Relaxed structures: InScO3

In InScO3, a fraction x of the In atoms was replaced by Al. Every composition used one cell of 10 atoms with 2 of these sites, and the atoms and the lattice relaxed.

AlInSc2O6 (Cm), relaxed in PBEsol (VASP):
{"group": "Cm", "cell": {"a": 12.036, "b": 3.11, "c": 6.384, "beta": 111.85}, "sites": [["Al", "2a", 0.3622, 0.5, 0.1928], ["In", "2a", 0.1349, 0, 0.7952], ["O", "2a", 0.0349, 0.5, 0.8607], ["O", "2a", 0.1571, 0, 0.4915], ["O", "2a", 0.2204, 0, 0.1488], ["O", "2a", 0.2969, 0.5, 0.87], ["O", "2a", 0.3573, 0.5, 0.4807], ["O", "2a", 0.453, 0, 0.2166], ["Sc", "2a", 0.1291, 0.5, 0.2607], ["Sc", "2a", 0.3542, 0, 0.6833]]}
